Relaxed structures: Si

One point defect at a time was put into pure Si: Si vacancy (site 1 of 3); Si vacancy (site 2 of 3); Si vacancy (site 3 of 3). The perfect cell has 36 atoms. Its lattice was held, and the atoms relaxed.

A neutral Si vacancy (site 1 of 3) in Si (Cmcm), 36-atom cell, spin-polarized, relaxed in PBE:
35
Lattice="5.7804 5.3751 0 -5.7804 5.3751 0 0 0 12.7496" pbc="T T T"
Si 0.009 2.644 0.722
Si -1.936 8.019 0.722
Si 1.927 8.006 0.672
Si 1.927 5.709 1.136
Si -0.018 0.335 1.172
Si -1.908 5.711 1.172
Si -3.854 4.636 1.969
Si 0.024 4.651 2.047
Si 3.83 4.651 2.047
Si -3.854 4.665 4.298
Si 0.086 4.733 4.432
Si 3.768 4.733 4.432
Si 0.023 0.301 5.183
Si -1.95 5.676 5.183
Si 1.927 5.958 5.521
Si 0.027 2.641 5.652
Si -1.954 8.016 5.652
Si -2.011 2.576 6.896
Si 0.084 7.951 6.896
Si 1.927 2.707 7.116
Si -1.982 4.925 7.449
Si 0.055 10.3 7.449
Si 1.927 4.98 7.677
Si -3.854 6.052 8.372
Si -0.056 6.056 8.371
Si 3.91 6.056 8.371
Si -0.016 6.159 10.74
Si 3.87 6.159 10.74
Si -3.854 6.141 10.75
Si -1.922 5.087 11.616
Si 1.927 5.092 11.579
Si -0.004 10.462 11.616
Si -1.91 2.785 12.055
Si 1.927 2.785 12.054
Si -0.017 8.16 12.055

A neutral Si vacancy (site 2 of 3) in Si (Cmcm), 36-atom cell, spin-polarized, relaxed in PBE:
35
Lattice="5.7804 5.3751 0 -5.7804 5.3751 0 0 0 12.7496" pbc="T T T"
Si 0.016 2.569 0.654
Si -1.943 7.944 0.654
Si 1.927 7.947 0.71
Si 0.01 0.261 1.106
Si -1.937 5.636 1.106
Si 1.927 5.635 1.146
Si -3.854 4.588 2.005
Si -0.007 4.57 1.991
Si 3.86 4.57 1.991
Si -0.021 4.637 4.376
Si 3.875 4.637 4.376
Si -3.854 4.661 4.383
Si 1.927 5.709 5.213
Si 0.01 0.351 5.278
Si -1.937 5.727 5.278
Si -0.012 2.664 5.736
Si -1.915 8.039 5.736
Si 1.927 8.023 5.697
Si -1.959 2.846 7.138
Si 1.927 2.765 7.11
Si 0.033 8.221 7.138
Si 1.927 5.087 7.518
Si -1.986 5.176 7.612
Si 0.059 10.551 7.612
Si 0.002 6.199 8.4
Si 3.852 6.199 8.4
Si -3.854 6.041 10.538
Si 0.007 6.1 10.757
Si 3.847 6.1 10.757
Si -1.954 5.016 11.529
Si 0.027 10.391 11.529
Si 1.927 5.003 11.589
Si 1.927 2.674 11.952
Si -1.934 2.725 12.051
Si 0.008 8.1 12.051

A neutral Si vacancy (site 3 of 3) in Si (Cmcm), 36-atom cell, relaxed in PBE:
35
Lattice="5.7804 5.3751 0 -5.7804 5.3751 0 0 0 12.7496" pbc="T T T"
Si 0.007 2.567 0.697
Si -1.933 7.942 0.697
Si 1.927 7.954 0.709
Si 1.927 5.647 1.141
Si 0.015 0.265 1.17
Si -1.941 5.64 1.17
Si 0.003 4.566 1.997
Si 3.851 4.566 1.997
Si -3.854 4.545 2.063
Si 0.042 4.55 4.336
Si 3.811 4.55 4.336
Si -3.854 4.402 4.445
Si -0.038 0.254 5.211
Si -1.889 5.629 5.211
Si -0.021 2.593 5.609
Si -1.905 7.968 5.609
Si 1.927 7.803 5.986
Si 1.927 2.973 6.932
Si -1.85 2.863 7.171
Si 1.927 5.444 7.211
Si -0.077 8.238 7.171
Si -1.913 5.176 7.542
Si -0.014 10.551 7.542
Si -3.854 6.309 8.34
Si 0.007 6.221 8.4
Si 3.846 6.221 8.4
Si -3.854 6.126 10.713
Si 0.006 6.107 10.759
Si 3.848 6.107 10.759
Si -1.937 5.039 11.592
Si 1.927 5.024 11.593
Si 0.01 10.414 11.592
Si -1.932 2.733 12.062
Si 1.927 2.721 12.051
Si 0.005 8.108 12.062
